Relaxed structures: Ba2AuCu

The outermost plane of Au on both faces of a (11-20) film of Ba2AuCu was replaced by Li, Pt or Hg. The film has 16 atoms in its cell. They relaxed, at the in-plane lattice that an earlier step gave it.

A (11-20) film of Ba2AuCu, about 9 Å thick, relaxed in PBEsol:
16
Lattice="8.4654 0 0 -2.4439 7.4896 0 0 0 19.8228" pbc="T T F"
Ba 3.425 2.519 6.534
Ba 7.187 3.746 6.547
Cu 6.155 0.57 6.606
Au 4.488 5.617 6.626
Ba 0 0.008 8.756
Au 5.698 1.891 8.761
Cu 4.917 4.346 8.821
Ba 2.156 6.217 8.754
Cu 6.139 0.601 11.002
Ba 3.378 2.472 11.069
Ba -1.222 3.753 11.067
Au 4.476 5.636 11.062
Au 5.71 1.872 13.196
Cu 4.933 4.315 13.217
Ba 8.409 0.001 13.276
Ba 2.203 6.264 13.289

A (11-20) film of Ba2AuCu, about 9 Å thick, with Li for the outermost Au, relaxed in PBEsol:
16
Lattice="8.4654 0 0 -2.4439 7.4896 0 0 0 19.7547" pbc="T T F"
Li 4.403 5.794 6.037
Ba 3.427 2.269 6.574
Ba -1.122 3.596 6.606
Cu 6.141 0.653 6.707
Cu 4.886 4.44 8.487
Ba -0.005 0.015 8.762
Ba 2.14 6.221 8.755
Au 5.691 1.927 8.886
Au 4.469 5.672 10.868
Ba 3.362 2.476 10.999
Ba -1.227 3.76 10.993
Cu 6.108 0.695 11.268
Cu 4.919 4.397 13.048
Ba -2.344 7.341 13.148
Ba 2.205 6.014 13.181
Li 5.625 2.049 13.718

A (11-20) film of Ba2AuCu, about 9 Å thick, with Pt for the outermost Au, relaxed in PBEsol:
16
Lattice="8.4654 0 0 -2.4439 7.4896 0 0 0 19.7547" pbc="T T F"
Cu 6.185 0.466 6.514
Ba 3.409 2.692 6.482
Ba 7.084 3.871 6.465
Pt 4.511 5.556 6.77
Au 5.711 1.854 8.638
Ba 2.212 6.193 8.678
Ba 6.003 7.452 8.676
Cu 4.933 4.32 8.89
Cu 6.155 0.576 10.865
Ba 3.434 2.448 11.077
Ba 7.225 3.707 11.078
Au 4.489 5.599 11.117
Pt 5.733 1.811 12.984
Cu 4.963 4.211 13.24
Ba 8.306 0.126 13.29
Ba 2.187 6.437 13.273

A (11-20) film of Ba2AuCu, about 9 Å thick, with Hg for the outermost Au, relaxed in PBEsol:
16
Lattice="8.4654 0 0 -2.4439 7.4896 0 0 0 19.7547" pbc="T T F"
Hg 4.46 5.636 6.355
Ba 3.433 2.372 6.493
Ba -1.195 3.683 6.529
Cu 6.159 0.616 6.637
Cu 4.897 4.388 8.709
Ba 0.009 0.052 8.772
Au 5.688 1.932 8.781
Ba 2.11 6.236 8.769
Cu 6.119 0.643 11.046
Ba 3.332 2.491 10.986
Ba -1.213 3.797 10.983
Au 4.466 5.677 10.974
Cu 4.937 4.361 13.117
Ba -2.417 7.428 13.225
Ba 2.211 6.117 13.261
Hg 5.682 1.892 13.4
